Relaxed structures: LiH2OCl

In LiH2OCl, one Cl atom in 8 was replaced by S, Se or Br. All runs used one cell of 40 atoms, in which the atoms and the lattice relaxed.

LiH2OCl (Pmma), relaxed in HSE06:
{"group": "Pmma", "cell": {"a": 5.881, "b": 3.856, "c": 5.023}, "sites": [["Cl", "2f", 0.25, 0.5, 0.2301], ["H", "4k", 0.25, 0.1961, 0.603], ["Li", "2a", 0, 0, 0], ["O", "2e", 0.25, 0, 0.7253]]}

S substituting for Cl in LiH2OCl (Pmma), 1 in 8, spin-polarized, relaxed in HSE06:
{"group": "Imm2", "cell": {"a": 7.81, "b": 11.704, "c": 10.04}, "sites": [["Cl", "2a", 0, 0, 0.8659], ["Cl", "2b", 0, 0.5, 0.3635], ["Cl", "2b", 0, 0.5, 0.8643], ["Cl", "4d", 0, 0.2467, 0.138], ["Cl", "4d", 0, 0.2506, 0.6328], ["H", "4c", 0.1513, 0.5, 0.0559], ["H", "4c", 0.1515, 0.5, 0.5438], ["H", "4c", 0.1543, 0, 0.551], ["H", "4c", 0.1545, 0, 0.0542], ["H", "8e", 0.1512, 0.2492, 0.9507], ["H", "8e", 0.1551, 0.25, 0.4467], ["Li", "8e", 0.2341, 0.3771, 0.7485], ["Li", "8e", 0.2472, 0.1249, 0.7501], ["O", "4c", 0.2434, 0.5, 0.6096], ["O", "4c", 0.2498, 0.5, 0.115], ["O", "8e", 0.2461, 0.2506, 0.8876], ["S", "2a", 0, 0, 0.3716]]}

S substituting for Cl in LiH2OCl (Pmma), 1 in 8, spin-polarized, relaxed in PBEsol:
{"group": "Imm2", "cell": {"a": 7.741, "b": 11.55, "c": 9.827}, "sites": [["Cl", "2a", 0, 0, 0.8675], ["Cl", "2b", 0, 0.5, 0.3628], ["Cl", "2b", 0, 0.5, 0.8661], ["Cl", "4d", 0, 0.2448, 0.1384], ["Cl", "4d", 0, 0.2494, 0.6312], ["H", "4c", 0.1481, 0.5, 0.5387], ["H", "4c", 0.1495, 0.5, 0.0499], ["H", "4c", 0.1513, 0, 0.545], ["H", "4c", 0.1531, 0, 0.0482], ["H", "8e", 0.1488, 0.2491, 0.956], ["H", "8e", 0.1529, 0.2493, 0.4524], ["Li", "8e", 0.2371, 0.3777, 0.7493], ["Li", "8e", 0.247, 0.1249, 0.7501], ["O", "4c", 0.2428, 0.5, 0.6073], ["O", "4c", 0.2499, 0.5, 0.1125], ["O", "8e", 0.2461, 0.2509, 0.89], ["S", "2a", 0, 0, 0.3702]]}

S substituting for Cl in LiH2OCl (Pmma), 1 in 8, spin-polarized, relaxed in r2SCAN:
{"group": "Imm2", "cell": {"a": 7.734, "b": 11.554, "c": 10.057}, "sites": [["Cl", "2a", 0, 0, 0.8644], ["Cl", "2b", 0, 0.5, 0.3614], ["Cl", "2b", 0, 0.5, 0.8635], ["Cl", "4d", 0, 0.2457, 0.1405], ["Cl", "4d", 0, 0.2502, 0.6343], ["H", "4c", 0.1499, 0.5, 0.0543], ["H", "4c", 0.1502, 0.5, 0.5423], ["H", "4c", 0.1536, 0, 0.0524], ["H", "4c", 0.1536, 0, 0.5486], ["H", "8e", 0.1502, 0.2494, 0.9521], ["H", "8e", 0.154, 0.25, 0.4485], ["Li", "8e", 0.2359, 0.3771, 0.7486], ["Li", "8e", 0.2471, 0.1249, 0.75], ["O", "4c", 0.2432, 0.5, 0.6082], ["O", "4c", 0.2497, 0.5, 0.1133], ["O", "8e", 0.2463, 0.2507, 0.889], ["S", "2a", 0, 0, 0.37]]}

S substituting for Cl in LiH2OCl (Pmma), 1 in 8, spin-polarized, relaxed in r2SCAN+rVV10:
{"group": "Imm2", "cell": {"a": 7.675, "b": 11.422, "c": 10.02}, "sites": [["Cl", "2a", 0, 0, 0.139], ["Cl", "2a", 0, 0, 0.6366], ["Cl", "2b", 0, 0.5, 0.6361], ["Cl", "4d", 0, 0.2501, 0.8651], ["Cl", "4d", 0, 0.2545, 0.3589], ["H", "4c", 0.1489, 0, 0.4468], ["H", "4c", 0.1495, 0, 0.9589], ["H", "4c", 0.1528, 0.5, 0.4485], ["H", "4c", 0.153, 0.5, 0.9524], ["H", "8e", 0.1495, 0.2506, 0.547], ["H", "8e", 0.153, 0.25, 0.0504], ["Li", "8e", 0.2364, 0.1228, 0.7514], ["Li", "8e", 0.2471, 0.375, 0.7501], ["O", "4c", 0.2431, 0, 0.8925], ["O", "4c", 0.2495, 0, 0.3874], ["O", "8e", 0.2465, 0.2493, 0.6103], ["S", "2b", 0, 0.5, 0.1312]]}

Se substituting for Cl in LiH2OCl (Pmma), 1 in 8, spin-polarized, relaxed in HSE06:
{"group": "Imm2", "cell": {"a": 7.884, "b": 11.743, "c": 10.074}, "sites": [["Cl", "2a", 0, 0, 0.1363], ["Cl", "2a", 0, 0, 0.6359], ["Cl", "2b", 0, 0.5, 0.6335], ["Cl", "4d", 0, 0.2494, 0.8679], ["Cl", "4d", 0, 0.2514, 0.363], ["H", "4c", 0.1503, 0, 0.4412], ["H", "4c", 0.1509, 0, 0.9596], ["H", "4c", 0.157, 0.5, 0.4442], ["H", "4c", 0.157, 0.5, 0.944], ["H", "8e", 0.1511, 0.2515, 0.5494], ["H", "8e", 0.157, 0.2519, 0.055], ["Li", "8e", 0.2247, 0.1234, 0.7536], ["Li", "8e", 0.2497, 0.3752, 0.7483], ["O", "4c", 0.2394, 0, 0.8918], ["O", "4c", 0.2468, 0, 0.3814], ["O", "8e", 0.2443, 0.2496, 0.613], ["Se", "2b", 0, 0.5, 0.131]]}

Se substituting for Cl in LiH2OCl (Pmma), 1 in 8, spin-polarized, relaxed in PBEsol:
{"group": "Imm2", "cell": {"a": 7.808, "b": 11.59, "c": 9.858}, "sites": [["Cl", "2a", 0, 0, 0.8686], ["Cl", "2b", 0, 0.5, 0.362], ["Cl", "2b", 0, 0.5, 0.8668], ["Cl", "4d", 0, 0.2456, 0.1387], ["Cl", "4d", 0, 0.2486, 0.6298], ["H", "4c", 0.147, 0.5, 0.535], ["H", "4c", 0.1487, 0.5, 0.0522], ["H", "4c", 0.1537, 0, 0.5493], ["H", "4c", 0.156, 0, 0.0504], ["H", "8e", 0.148, 0.2478, 0.9569], ["H", "8e", 0.1553, 0.2477, 0.4504], ["Li", "8e", 0.2273, 0.3767, 0.7472], ["Li", "8e", 0.2481, 0.1246, 0.7517], ["O", "4c", 0.238, 0.5, 0.6059], ["O", "4c", 0.2473, 0.5, 0.1154], ["O", "8e", 0.2431, 0.2502, 0.8898], ["Se", "2a", 0, 0, 0.3655]]}

Se substituting for Cl in LiH2OCl (Pmma), 1 in 8, spin-polarized, relaxed in r2SCAN:
{"group": "Imm2", "cell": {"a": 7.801, "b": 11.595, "c": 10.093}, "sites": [["Cl", "2a", 0, 0, 0.8652], ["Cl", "2b", 0, 0.5, 0.3619], ["Cl", "2b", 0, 0.5, 0.8636], ["Cl", "4d", 0, 0.2471, 0.1398], ["Cl", "4d", 0, 0.2496, 0.6334], ["H", "4c", 0.1485, 0.5, 0.0572], ["H", "4c", 0.1497, 0.5, 0.5389], ["H", "4c", 0.156, 0, 0.0544], ["H", "4c", 0.1564, 0, 0.5532], ["H", "8e", 0.15, 0.2484, 0.9522], ["H", "8e", 0.1558, 0.2481, 0.4465], ["Li", "8e", 0.2268, 0.3764, 0.7465], ["Li", "8e", 0.2486, 0.1247, 0.7514], ["O", "4c", 0.2392, 0.5, 0.607], ["O", "4c", 0.2466, 0.5, 0.1168], ["O", "8e", 0.2442, 0.2504, 0.8884], ["Se", "2a", 0, 0, 0.3678]]}

Se substituting for Cl in LiH2OCl (Pmma), 1 in 8, spin-polarized, relaxed in r2SCAN+rVV10:
{"group": "Imm2", "cell": {"a": 7.739, "b": 11.462, "c": 10.055}, "sites": [["Cl", "2a", 0, 0, 0.8648], ["Cl", "2b", 0, 0.5, 0.3611], ["Cl", "2b", 0, 0.5, 0.8636], ["Cl", "4d", 0, 0.2466, 0.1406], ["Cl", "4d", 0, 0.2489, 0.6337], ["H", "4c", 0.1475, 0.5, 0.0559], ["H", "4c", 0.1489, 0.5, 0.538], ["H", "4c", 0.1552, 0, 0.0533], ["H", "4c", 0.1558, 0, 0.5523], ["H", "8e", 0.1492, 0.2484, 0.9531], ["H", "8e", 0.155, 0.2483, 0.4478], ["Li", "8e", 0.2279, 0.3764, 0.7465], ["Li", "8e", 0.2488, 0.1248, 0.7514], ["O", "4c", 0.2391, 0.5, 0.6063], ["O", "4c", 0.2462, 0.5, 0.1161], ["O", "8e", 0.2444, 0.2504, 0.8891], ["Se", "2a", 0, 0, 0.3668]]}

Br substituting for Cl in LiH2OCl (Pmma), 1 in 8, relaxed in HSE06:
{"group": "Imm2", "cell": {"a": 7.78, "b": 11.817, "c": 10.101}, "sites": [["Br", "2b", 0, 0.5, 0.1337], ["Cl", "2a", 0, 0, 0.1342], ["Cl", "2a", 0, 0, 0.6354], ["Cl", "2b", 0, 0.5, 0.6336], ["Cl", "4d", 0, 0.2479, 0.3664], ["Cl", "4d", 0, 0.2497, 0.8661], ["H", "4c", 0.1502, 0, 0.4444], ["H", "4c", 0.1513, 0, 0.953], ["H", "4c", 0.1543, 0.5, 0.4461], ["H", "4c", 0.1553, 0.5, 0.9419], ["H", "8e", 0.1518, 0.2517, 0.5512], ["H", "8e", 0.1538, 0.2533, 0.055], ["Li", "8e", 0.2347, 0.1264, 0.7533], ["Li", "8e", 0.2462, 0.1248, 0.248], ["O", "4c", 0.245, 0, 0.8889], ["O", "4c", 0.246, 0, 0.3824], ["O", "8e", 0.2473, 0.2503, 0.6137]]}

Br substituting for Cl in LiH2OCl (Pmma), 1 in 8, relaxed in PBEsol:
{"group": "Imm2", "cell": {"a": 7.7, "b": 11.7, "c": 9.897}, "sites": [["Br", "2a", 0, 0, 0.3662], ["Cl", "2a", 0, 0, 0.8677], ["Cl", "2b", 0, 0.5, 0.3667], ["Cl", "2b", 0, 0.5, 0.8666], ["Cl", "4d", 0, 0.2489, 0.6321], ["Cl", "4d", 0, 0.2511, 0.1327], ["H", "4c", 0.1475, 0.5, 0.0503], ["H", "4c", 0.1486, 0.5, 0.5426], ["H", "4c", 0.1521, 0, 0.0485], ["H", "4c", 0.1533, 0, 0.5535], ["H", "8e", 0.1493, 0.249, 0.9536], ["H", "8e", 0.1514, 0.2468, 0.4503], ["Li", "8e", 0.2375, 0.3735, 0.7465], ["Li", "8e", 0.2471, 0.3752, 0.2521], ["O", "4c", 0.2452, 0.5, 0.1158], ["O", "4c", 0.2453, 0.5, 0.6094], ["O", "8e", 0.2475, 0.25, 0.8882]]}

Br substituting for Cl in LiH2OCl (Pmma), 1 in 8, relaxed in r2SCAN:
{"group": "Imm2", "cell": {"a": 7.697, "b": 11.679, "c": 10.126}, "sites": [["Br", "2a", 0, 0, 0.3652], ["Cl", "2a", 0, 0, 0.8646], ["Cl", "2b", 0, 0.5, 0.3645], ["Cl", "2b", 0, 0.5, 0.8634], ["Cl", "4d", 0, 0.2492, 0.6352], ["Cl", "4d", 0, 0.2513, 0.1355], ["H", "4c", 0.1488, 0.5, 0.054], ["H", "4c", 0.1503, 0.5, 0.5458], ["H", "4c", 0.153, 0, 0.0525], ["H", "4c", 0.1545, 0, 0.5567], ["H", "8e", 0.1506, 0.2482, 0.9502], ["H", "8e", 0.1527, 0.2466, 0.4464], ["Li", "8e", 0.2362, 0.3733, 0.7465], ["Li", "8e", 0.247, 0.3753, 0.2519], ["O", "4c", 0.2452, 0.5, 0.61], ["O", "4c", 0.2455, 0.5, 0.1163], ["O", "8e", 0.2472, 0.2497, 0.8875]]}

Br substituting for Cl in LiH2OCl (Pmma), 1 in 8, relaxed in r2SCAN+rVV10:
{"group": "Imm2", "cell": {"a": 7.637, "b": 11.55, "c": 10.087}, "sites": [["Br", "2a", 0, 0, 0.365], ["Cl", "2a", 0, 0, 0.8643], ["Cl", "2b", 0, 0.5, 0.364], ["Cl", "2b", 0, 0.5, 0.863], ["Cl", "4d", 0, 0.2488, 0.6353], ["Cl", "4d", 0, 0.2511, 0.1359], ["H", "4c", 0.1479, 0.5, 0.053], ["H", "4c", 0.1497, 0.5, 0.5449], ["H", "4c", 0.152, 0, 0.0518], ["H", "4c", 0.1537, 0, 0.556], ["H", "8e", 0.1498, 0.2481, 0.9511], ["H", "8e", 0.1519, 0.2464, 0.4473], ["Li", "8e", 0.2363, 0.3733, 0.7465], ["Li", "8e", 0.2469, 0.3753, 0.2519], ["O", "4c", 0.2452, 0.5, 0.6095], ["O", "4c", 0.2453, 0.5, 0.1157], ["O", "8e", 0.2471, 0.2497, 0.888]]}
